Relaxed structures: SrPbTi2S6

In SrPbTi2S6, every Sr atom was replaced by Ca or Ba. Each began in the structure of SrPbTi2S6, and the atoms and the lattice relaxed within its symmetry.

CaPbTi2S6 (P4/mmm), held on the lattice of SrPbTi2S6, relaxed in PBEsol (VASP):
{"group": "P4/mmm", "cell": {"a": 4.706, "c": 9.425}, "sites": [["Ca", "1b", 0, 0, 0.5], ["Pb", "1a", 0, 0, 0], ["S", "1c", 0.5, 0.5, 0], ["S", "1d", 0.5, 0.5, 0.5], ["S", "4i", 0, 0.5, 0.2527], ["Ti", "2h", 0.5, 0.5, 0.2518]]}
